Crystal record: TaCo2Al3 (P4/mmm)

TaCo2Al3 was modelled from NbCo2Al3 (P4/mmm) by replacing Nb by Ta.

How was it computed?
VASP relaxed the cell in r2SCAN, with PBE PAW potentials (Al, Co, Ta_pv), a 450 eV cutoff, Gaussian smearing of 0.1 eV. That geometry also served for the hybrid HSE06 (VASP). A copy was also relaxed with PBEsol (VASP) and the machine-learned potential SevenNet-0.

Computing times, on virtual CPUs of a shared AMD EPYC server
Method | k-points | One run
r2SCAN (VASP) | 12×12×4 | 5.2 min on 1 CPU
PBEsol (VASP) | 12×12×4 | 82 s on 1 CPU
mBEEF (VASP) | 12×12×4 | 3.2 min on 2 CPUs
SCAN (VASP) | 12×12×4 | 3.3 min on 2 CPUs
HSE06 (VASP) | 12×12×4 | 17 min on 16 CPUs
SevenNet-0 | n/a | under 1 s on 1 CPU
One run is the wall time to compute the 6-atom cell from scratch, at fixed geometry with those k-points, plus any analysis of its bands, orbitals and charges, which differs between methods. HSE06 (VASP) takes its exact exchange from every second k-point along each axis.

The properties listed below are for a state with no moment on Co. HSE06 tends to make a metal's bands too wide and its moments too large, so a GGA is often nearer to measurement. The density of states is a broadened average over interpolated bands, and can be 20% or more from the value at the Fermi level itself.

Where are the atoms?
The crystal is tetragonal (P4/mmm). Its primitive cell in POSCAR format:
TaCo2Al3
1.0
2.8317 0 0
0 2.8317 0
0 0 9.6978
Al Co Ta
3 2 1
Direct
0.5 0.5 0.5
0.5 0.5 0.2094
0.5 0.5 0.7906
0 0 0.3534
0 0 0.6466
0 0 0

What is known of its stability?
At 0 K, PBEsol finds no imaginary vibration at the zone centre.

What does the calculation predict?
Property | Method and value
Formation energy (eV/atom) | r2SCAN gives −0.471, PBEsol gives −0.494, SevenNet-0 gives −0.533
Volume per atom (Å³) | r2SCAN gives 12.96, PBEsol gives 12.91, SevenNet-0 gives 13.47
Bulk modulus (GPa) | r2SCAN gives 185, PBEsol gives 182, SevenNet-0 gives 198
Density of states at E_F (states/eV per atom) | r2SCAN gives 0.45, HSE06 gives 0.22, PBEsol gives 0.51
Shear modulus (GPa) | r2SCAN gives 117, PBEsol gives 107, SevenNet-0 gives 49
Debye temperature from elasticity (K) | r2SCAN gives 534, PBEsol gives 512, SevenNet-0 gives 355

It has no band gap in r2SCAN, and the states at the Fermi level are mainly Co d. It has none in HSE06 either.